Relaxed structures: Hf3Mn2Pd

Films of Hf3Mn2Pd were cut with (110) or (101) faces. Each has the bulk's composition, and bare surfaces. Indices refer to the conventional cell of the ordered crystal (P4/mmm). On the cubic axes of the simpler crystal in which Mn and Pd aren't told apart, (110) is of the type {110} and (101) is of the type {310}. The in-plane lattice was held at the bulk's, and all atoms relaxed.

The (110) surface of Hf3Mn2Pd (P4/mmm), 9.0 Å film, spin-polarized, relaxed in r2SCAN:
24
Lattice="9.6016 0 0 0 4.5196 0 0 0 19.7167" pbc="T T F"
Hf 0 2.26 6.02
Hf 3.181 2.26 6.119
Hf 6.42 2.26 6.119
Mn 1.583 0 6.543
Pd 4.801 0 6.459
Mn 8.018 0 6.543
Mn 1.587 2.26 8.261
Mn 8.015 2.26 8.261
Pd 4.801 2.26 8.417
Hf 3.165 0 8.715
Hf 6.436 0 8.715
Hf 0 0 8.801
Hf 0 2.26 10.915
Hf 3.165 2.26 11.002
Hf 6.436 2.26 11.002
Pd 4.801 0 11.3
Mn 1.587 0 11.456
Mn 8.015 0 11.456
Mn 1.583 2.26 13.174
Mn 8.018 2.26 13.174
Pd 4.801 2.26 13.258
Hf 3.181 0 13.598
Hf 6.42 0 13.598
Hf 0 0 13.697

The (110) surface of Hf3Mn2Pd (P4/mmm), 9.0 Å film, spin-polarized, relaxed in PBEsol:
24
Lattice="9.5478 0 0 0 4.478 0 0 0 19.7167" pbc="T T F"
Hf 3.03 2.239 6.437
Hf 6.518 2.239 6.437
Hf 0 2.239 6.521
Pd 4.774 0 6.579
Mn 1.53 0 6.69
Mn 8.017 0 6.69
Pd 4.774 2.239 8.648
Hf 3.076 0 8.74
Hf 6.472 0 8.74
Mn 1.636 2.239 8.672
Mn 7.912 2.239 8.672
Hf 0 0 8.794
Hf 0 2.239 10.923
Mn 1.636 0 11.045
Mn 7.912 0 11.045
Hf 3.076 2.239 10.976
Hf 6.472 2.239 10.976
Pd 4.774 0 11.069
Mn 1.53 2.239 13.027
Mn 8.017 2.239 13.027
Pd 4.774 2.239 13.138
Hf 0 0 13.196
Hf 3.03 0 13.28
Hf 6.518 0 13.28

The (101) surface of Hf3Mn2Pd (P4/mmm), 9.0 Å film, spin-polarized, relaxed in r2SCAN:
18
Lattice="10.1195 0 0 0 3.1958 0 0 0 21.0031" pbc="T T F"
Mn 1.321 1.598 6.2
Hf 6.246 0 6.63
Pd 4.139 1.598 7.443
Hf 9.216 0 7.535
Mn 7.126 1.598 8.426
Hf 1.973 0 8.457
Hf 5.194 0 9.499
Mn 0.065 1.598 9.471
Hf 8.115 0 10.502
Pd 3.055 1.598 10.502
Hf 0.916 0 11.504
Mn 6.045 1.598 11.532
Hf 4.137 0 12.547
Mn 9.103 1.598 12.577
Hf 7.014 0 13.468
Pd 1.971 1.598 13.56
Hf 9.984 0 14.373
Mn 4.789 1.598 14.803

The (101) surface of Hf3Mn2Pd (P4/mmm), 9.0 Å film, spin-polarized, relaxed in PBEsol:
18
Lattice="10.0591 0 0 0 3.1665 0 0 0 21.0031" pbc="T T F"
Mn 1.251 1.583 6.414
Hf 6.238 0 6.667
Pd 4.104 1.583 7.43
Hf 9.174 0 7.563
Hf 1.975 0 8.483
Mn 7.091 1.583 8.451
Hf 5.166 0 9.496
Mn 0.057 1.583 9.486
Hf 8.066 0 10.502
Pd 3.037 1.583 10.502
Hf 0.907 0 11.507
Mn 6.016 1.583 11.518
Hf 4.099 0 12.52
Mn 9.042 1.583 12.552
Hf 6.959 0 13.44
Pd 1.969 1.583 13.573
Hf 9.894 0 14.336
Mn 4.823 1.583 14.589
